Computed properties of Pt2GeSi (Pmm2)

Pt2GeSi was derived from Ni2GeSi (Pmm2; itself made from TiSi by substitution) by replacing Ni by Pt.

How was it computed?
Structure relaxed by PBE in our DFT code. Relaxed separately: the machine-learned potential PET-OMat-S.

Computing times, on virtual CPUs of a shared Intel Xeon (Granite Rapids) server
Method | k-points | One run
PBE (our DFT code) | 16×11×7 | 2.4 min on 1 CPU
r2SCAN+rVV10 (VASP) | 16×11×7 | not given
PET-OMat-S | n/a | under 1 s on 1 CPU
One run is the wall time to compute the 4-atom cell from scratch, at fixed geometry with those k-points, plus any analysis of its bands, orbitals and charges, which differs between methods.

A machine-learned potential finds that this structure, once disturbed, distorts and gains at least 46 meV per atom. The density of states is a broadened average over interpolated bands, and can be 20% or more from the value at the Fermi level itself. The Fermi velocity is from interpolated bands, which at times puts it 10 to 20% too low.

Where are the atoms?
data_Pt2GeSi
_symmetry_space_group_name_H-M 'Pmm2'
_symmetry_Int_Tables_number 25
_cell_length_a 2.754
_cell_length_b 3.816
_cell_length_c 6.616
_cell_angle_alpha 90
_cell_angle_beta 90
_cell_angle_gamma 90
loop_
_atom_site_label
_atom_site_fract_x
_atom_site_fract_y
_atom_site_fract_z
Si1 0.5 0 0.628
Pt1 0 0 0.936
Pt2 0 0.5 0.5018
Ge1 0.5 0.5 0.1372

What is known of its stability?
At 0 K, PET-OMat-S finds it unstable against strain.

What does the calculation predict?
Method | Formation energy (eV/atom) | Volume per atom (Å³) | Density of states at E_F (states/eV per atom) | Mean Fermi velocity (10⁵ m/s)
PBE | −0.372 | 17.39 | 0.54 | 5.6
PET-OMat-S | −0.418 | 17.27 | n/a | n/a

It has no band gap in PBE.